Relaxed structures: Ge

In pure Ge, one Ge atom in 54 was replaced by B, Si or P. All runs used one cell of 54 atoms, in which the atoms and the lattice relaxed.

Si substituting for Ge in Ge (Fd-3m), 1 in 54, relaxed in PBE (GPAW):
{"group": "F-43m", "cell": {"a": 17.287}, "sites": [["Ge", "4c", 0.25, 0.25, 0.25], ["Ge", "16e", 0.0819, 0.0819, 0.9181], ["Ge", "16e", 0.0833, 0.0833, 0.5833], ["Ge", "16e", 0.1667, 0.1667, 0.6667], ["Ge", "16e", 0.1667, 0.1667, 0.3333], ["Ge", "24f", 0, 0, 0.3333], ["Ge", "24g", 0.0833, 0.25, 0.75], ["Ge", "48h", 0, 0.1664, 0.1664], ["Ge", "48h", 0.0834, 0.0834, 0.25], ["Si", "4a", 0, 0, 0]]}
